Relaxed structures: MgSc

In MgSc, one Mg atom in 16 was replaced by Li, Cu or Pb. All runs used one cell of 32 atoms, in which the atoms and the lattice relaxed.

Li substituting for Mg in MgSc (Pm-3m), 1 in 16, relaxed in r2SCAN:
{"group": "Fm-3m", "cell": {"a": 14.376}, "sites": [["Li", "4a", 0, 0, 0], ["Mg", "4b", 0, 0, 0.5], ["Mg", "8c", 0.25, 0.25, 0.25], ["Mg", "24d", 0, 0.25, 0.25], ["Mg", "24e", 0, 0, 0.2517], ["Sc", "32f", 0.1235, 0.1235, 0.1235], ["Sc", "32f", 0.1252, 0.1252, 0.3748]]}

Li substituting for Mg in MgSc (Pm-3m), 1 in 16, relaxed in PBEsol:
{"group": "Fm-3m", "cell": {"a": 14.231}, "sites": [["Li", "4a", 0, 0, 0], ["Mg", "4b", 0, 0, 0.5], ["Mg", "8c", 0.25, 0.25, 0.25], ["Mg", "24d", 0, 0.25, 0.25], ["Mg", "24e", 0, 0, 0.2515], ["Sc", "32f", 0.1236, 0.1236, 0.1236], ["Sc", "32f", 0.1252, 0.1252, 0.3748]]}

Cu substituting for Mg in MgSc (Pm-3m), 1 in 16, relaxed in r2SCAN:
{"group": "Fm-3m", "cell": {"a": 14.299}, "sites": [["Cu", "4a", 0, 0, 0], ["Mg", "4b", 0, 0, 0.5], ["Mg", "8c", 0.25, 0.25, 0.25], ["Mg", "24d", 0, 0.25, 0.25], ["Mg", "24e", 0, 0, 0.256], ["Sc", "32f", 0.1182, 0.1182, 0.1182], ["Sc", "32f", 0.1259, 0.1259, 0.3741]]}

Cu substituting for Mg in MgSc (Pm-3m), 1 in 16, relaxed in PBEsol:
{"group": "Fm-3m", "cell": {"a": 14.16}, "sites": [["Cu", "4a", 0, 0, 0], ["Mg", "4b", 0, 0, 0.5], ["Mg", "8c", 0.25, 0.25, 0.25], ["Mg", "24d", 0, 0.25, 0.25], ["Mg", "24e", 0, 0, 0.2556], ["Sc", "32f", 0.1182, 0.1182, 0.1182], ["Sc", "32f", 0.1257, 0.1257, 0.3743]]}

Pb substituting for Mg in MgSc (Pm-3m), 1 in 16, relaxed in r2SCAN:
{"group": "Fm-3m", "cell": {"a": 14.376}, "sites": [["Mg", "4b", 0, 0, 0.5], ["Mg", "8c", 0.25, 0.25, 0.25], ["Mg", "24d", 0, 0.25, 0.25], ["Mg", "24e", 0, 0, 0.2542], ["Pb", "4a", 0, 0, 0], ["Sc", "32f", 0.126, 0.126, 0.126], ["Sc", "32f", 0.1263, 0.1263, 0.3737]]}

Pb substituting for Mg in MgSc (Pm-3m), 1 in 16, relaxed in PBEsol:
{"group": "Fm-3m", "cell": {"a": 14.238}, "sites": [["Mg", "4b", 0, 0, 0.5], ["Mg", "8c", 0.25, 0.25, 0.25], ["Mg", "24d", 0, 0.25, 0.25], ["Mg", "24e", 0, 0, 0.2537], ["Pb", "4a", 0, 0, 0], ["Sc", "32f", 0.1262, 0.1262, 0.1262], ["Sc", "32f", 0.1263, 0.1263, 0.3737]]}
